Relaxed structures: W4S3Se5

Biaxial strain was applied to W4S3Se5 in the (001) plane. Positive strain is tensile. Indices refer to the conventional cell of the ordered crystal (Pm). On the hexagonal axes of the simpler crystal in which S and Se aren't told apart, (001) is of the type {0001}. The atoms and the rest of the lattice relaxed, so that the only stress is the imposed one.

W4S3Se5 (Pm), -1.6% biaxial strain in the (001) plane, relaxed in r2SCAN+D3(BJ) (VASP):
{"group": "Pm", "cell": {"a": 5.536, "b": 3.197, "c": 12.916, "beta": 90.02}, "sites": [["S", "1a", 0.3335, 0, 0.8756], ["S", "1b", 0.167, 0.5, 0.3696], ["S", "1b", 0.8331, 0.5, 0.8755], ["Se", "1a", 0.3325, 0, 0.6235], ["Se", "1a", 0.6664, 0, 0.1192], ["Se", "1a", 0.6667, 0, 0.3823], ["Se", "1b", 0.1671, 0.5, 0.117], ["Se", "1b", 0.8337, 0.5, 0.6237], ["W", "1a", 0.3308, 0, 0.2505], ["W", "1a", 0.6664, 0, 0.7562], ["W", "1b", 0.1667, 0.5, 0.7564], ["W", "1b", 0.8362, 0.5, 0.2505]]}

W4S3Se5 (Pm), -1.6% biaxial strain in the (001) plane, relaxed in rev-vdW-DF2 (VASP):
{"group": "Pm", "cell": {"a": 5.54, "b": 3.2, "c": 12.939, "beta": 90.01}, "sites": [["S", "1a", 0.3335, 0, 0.8768], ["S", "1b", 0.1669, 0.5, 0.3708], ["S", "1b", 0.833, 0.5, 0.8767], ["Se", "1a", 0.3325, 0, 0.6221], ["Se", "1a", 0.6663, 0, 0.1177], ["Se", "1a", 0.6667, 0, 0.3839], ["Se", "1b", 0.1672, 0.5, 0.1156], ["Se", "1b", 0.8338, 0.5, 0.6224], ["W", "1a", 0.3309, 0, 0.2506], ["W", "1a", 0.6664, 0, 0.7563], ["W", "1b", 0.1667, 0.5, 0.7566], ["W", "1b", 0.8361, 0.5, 0.2505]]}

W4S3Se5 (Pm), -0.8% biaxial strain in the (001) plane, relaxed in r2SCAN+D3(BJ) (VASP):
{"group": "Pm", "cell": {"a": 5.581, "b": 3.223, "c": 12.872, "beta": 90.02}, "sites": [["S", "1a", 0.3335, 0, 0.8752], ["S", "1b", 0.167, 0.5, 0.3694], ["S", "1b", 0.8331, 0.5, 0.8752], ["Se", "1a", 0.3325, 0, 0.6238], ["Se", "1a", 0.6663, 0, 0.1196], ["Se", "1a", 0.6667, 0, 0.382], ["Se", "1b", 0.1671, 0.5, 0.1173], ["Se", "1b", 0.8337, 0.5, 0.624], ["W", "1a", 0.3305, 0, 0.2505], ["W", "1a", 0.6664, 0, 0.7561], ["W", "1b", 0.1667, 0.5, 0.7564], ["W", "1b", 0.8364, 0.5, 0.2505]]}

W4S3Se5 (Pm), -0.8% biaxial strain in the (001) plane, relaxed in rev-vdW-DF2 (VASP):
{"group": "Pm", "cell": {"a": 5.585, "b": 3.226, "c": 12.89, "beta": 90.01}, "sites": [["S", "1a", 0.3335, 0, 0.8765], ["S", "1b", 0.1669, 0.5, 0.3706], ["S", "1b", 0.833, 0.5, 0.8764], ["Se", "1a", 0.3325, 0, 0.6224], ["Se", "1a", 0.6663, 0, 0.1181], ["Se", "1a", 0.6667, 0, 0.3836], ["Se", "1b", 0.1672, 0.5, 0.1158], ["Se", "1b", 0.8338, 0.5, 0.6226], ["W", "1a", 0.3306, 0, 0.2506], ["W", "1a", 0.6664, 0, 0.7563], ["W", "1b", 0.1667, 0.5, 0.7566], ["W", "1b", 0.8364, 0.5, 0.2506]]}

W4S3Se5 (Pm), +0.8% biaxial strain in the (001) plane, relaxed in r2SCAN+D3(BJ) (VASP):
{"group": "Pm", "cell": {"a": 5.671, "b": 3.275, "c": 12.789, "beta": 90.02}, "sites": [["S", "1a", 0.3335, 0, 0.8746], ["S", "1b", 0.167, 0.5, 0.3689], ["S", "1b", 0.8331, 0.5, 0.8745], ["Se", "1a", 0.3325, 0, 0.6243], ["Se", "1a", 0.6663, 0, 0.1205], ["Se", "1a", 0.6667, 0, 0.3813], ["Se", "1b", 0.1672, 0.5, 0.1178], ["Se", "1b", 0.8337, 0.5, 0.6245], ["W", "1a", 0.33, 0, 0.2505], ["W", "1a", 0.6664, 0, 0.7561], ["W", "1b", 0.1667, 0.5, 0.7564], ["W", "1b", 0.8369, 0.5, 0.2506]]}

W4S3Se5 (Pm), +0.8% biaxial strain in the (001) plane, relaxed in rev-vdW-DF2 (VASP):
{"group": "Pm", "cell": {"a": 5.675, "b": 3.278, "c": 12.8, "beta": 90.01}, "sites": [["S", "1a", 0.3335, 0, 0.8758], ["S", "1b", 0.1669, 0.5, 0.3701], ["S", "1b", 0.833, 0.5, 0.8758], ["Se", "1a", 0.3325, 0, 0.6229], ["Se", "1a", 0.6662, 0, 0.1189], ["Se", "1a", 0.6666, 0, 0.3829], ["Se", "1b", 0.1673, 0.5, 0.1163], ["Se", "1b", 0.8338, 0.5, 0.6231], ["W", "1a", 0.33, 0, 0.2507], ["W", "1a", 0.6664, 0, 0.7563], ["W", "1b", 0.1667, 0.5, 0.7566], ["W", "1b", 0.8369, 0.5, 0.2506]]}

W4S3Se5 (Pm), +1.6% biaxial strain in the (001) plane, relaxed in r2SCAN+D3(BJ) (VASP):
{"group": "Pm", "cell": {"a": 5.716, "b": 3.301, "c": 12.749, "beta": 90.01}, "sites": [["S", "1a", 0.3335, 0, 0.8743], ["S", "1b", 0.167, 0.5, 0.3686], ["S", "1b", 0.8331, 0.5, 0.8742], ["Se", "1a", 0.3326, 0, 0.6246], ["Se", "1a", 0.6662, 0, 0.1209], ["Se", "1a", 0.6667, 0, 0.3809], ["Se", "1b", 0.1672, 0.5, 0.118], ["Se", "1b", 0.8337, 0.5, 0.6248], ["W", "1a", 0.3297, 0, 0.2505], ["W", "1a", 0.6664, 0, 0.7561], ["W", "1b", 0.1667, 0.5, 0.7564], ["W", "1b", 0.8372, 0.5, 0.2506]]}

W4S3Se5 (Pm), +1.6% biaxial strain in the (001) plane, relaxed in rev-vdW-DF2 (VASP):
{"group": "Pm", "cell": {"a": 5.72, "b": 3.304, "c": 12.756, "beta": 90.01}, "sites": [["S", "1a", 0.3335, 0, 0.8755], ["S", "1b", 0.1669, 0.5, 0.3699], ["S", "1b", 0.8331, 0.5, 0.8755], ["Se", "1a", 0.3325, 0, 0.6232], ["Se", "1a", 0.6662, 0, 0.1193], ["Se", "1a", 0.6666, 0, 0.3826], ["Se", "1b", 0.1673, 0.5, 0.1165], ["Se", "1b", 0.8339, 0.5, 0.6234], ["W", "1a", 0.3297, 0, 0.2507], ["W", "1a", 0.6665, 0, 0.7563], ["W", "1b", 0.1668, 0.5, 0.7566], ["W", "1b", 0.8371, 0.5, 0.2507]]}

W4S3Se5 (Pm), +1.6% biaxial strain in the (001) plane, other dimensions held, relaxed in r2SCAN+D3(BJ) (VASP):
{"group": "Pm", "cell": {"a": 5.716, "b": 3.301, "c": 12.831, "beta": 90.02}, "sites": [["S", "1a", 0.3336, 0, 0.8735], ["S", "1b", 0.1669, 0.5, 0.3678], ["S", "1b", 0.8332, 0.5, 0.8735], ["Se", "1a", 0.3327, 0, 0.6254], ["Se", "1a", 0.6662, 0, 0.1216], ["Se", "1a", 0.6666, 0, 0.3802], ["Se", "1b", 0.1671, 0.5, 0.1188], ["Se", "1b", 0.8337, 0.5, 0.6256], ["W", "1a", 0.3297, 0, 0.2505], ["W", "1a", 0.6665, 0, 0.7561], ["W", "1b", 0.1668, 0.5, 0.7563], ["W", "1b", 0.8371, 0.5, 0.2506]]}

W4S3Se5 (Pm), +1.6% biaxial strain in the (001) plane, other dimensions held, relaxed in rev-vdW-DF2 (VASP):
{"group": "Pm", "cell": {"a": 5.72, "b": 3.304, "c": 12.844, "beta": 90.01}, "sites": [["S", "1a", 0.3335, 0, 0.8747], ["S", "1b", 0.1669, 0.5, 0.369], ["S", "1b", 0.8331, 0.5, 0.8747], ["Se", "1a", 0.3326, 0, 0.624], ["Se", "1a", 0.6662, 0, 0.1202], ["Se", "1a", 0.6666, 0, 0.3818], ["Se", "1b", 0.1673, 0.5, 0.1174], ["Se", "1b", 0.8338, 0.5, 0.6242], ["W", "1a", 0.3298, 0, 0.2507], ["W", "1a", 0.6665, 0, 0.7562], ["W", "1b", 0.1667, 0.5, 0.7565], ["W", "1b", 0.8371, 0.5, 0.2507]]}
